Relaxed structures: Ge

Films of Ge with (110) faces were cut to different thicknesses. Hydrogen caps every broken bond. The in-plane lattice was held at the bulk's, and all atoms relaxed.

The (110) surface of Ge (Fd-3m), 4.0 Å film, hydrogen-capped, relaxed in PBEsol (GPAW):
8
Lattice="4.021 0 0 0 5.6866 0 0 0 17.5584" pbc="T T F"
H 2.011 1.964 6.533
H 0 5.144 6.533
Ge 2.011 2.865 7.811
Ge 0 4.243 7.811
Ge 0 0.022 9.747
Ge 2.011 1.4 9.747
H 2.011 2.3 11.025
H 0 4.808 11.025

The (110) surface of Ge (Fd-3m), 6.0 Å film, hydrogen-capped, relaxed in PBEsol (GPAW):
10
Lattice="4.021 0 0 0 5.6866 0 0 0 19.5692" pbc="T T F"
H 2.011 1.96 6.538
H 0 5.149 6.538
Ge 2.011 2.862 7.817
Ge 0 4.246 7.817
Ge 0 0.004 9.785
Ge 2.011 1.418 9.785
Ge 2.011 2.862 11.752
Ge 0 4.246 11.752
H 2.011 1.96 13.032
H 0 5.149 13.032

The (110) surface of Ge (Fd-3m), 8.0 Å film, hydrogen-capped, relaxed in PBEsol (GPAW):
12
Lattice="4.021 0 0 0 5.6866 0 0 0 21.5801" pbc="T T F"
H 2.011 1.959 6.539
H 0 5.149 6.539
Ge 2.011 2.862 7.819
Ge 0 4.246 7.819
Ge 0 0.002 9.792
Ge 2.011 1.42 9.792
Ge 2.011 2.845 11.788
Ge 0 4.263 11.788
Ge 0 0.019 13.761
Ge 2.011 1.403 13.761
H 2.011 2.306 15.041
H 0 4.802 15.041

The (110) surface of Ge (Fd-3m), 10.1 Å film, hydrogen-capped, relaxed in PBEsol (GPAW):
14
Lattice="4.021 0 0 0 5.6866 0 0 0 23.591" pbc="T T F"
H 2.011 1.959 6.54
H 0 5.15 6.54
Ge 2.011 2.862 7.82
Ge 0 4.246 7.82
Ge 0 0.002 9.795
Ge 2.011 1.42 9.795
Ge 2.011 2.843 11.796
Ge 0 4.265 11.796
Ge 0 0.002 13.796
Ge 2.011 1.42 13.796
Ge 2.011 2.862 15.771
Ge 0 4.246 15.771
H 2.011 1.959 17.051
H 0 5.15 17.051
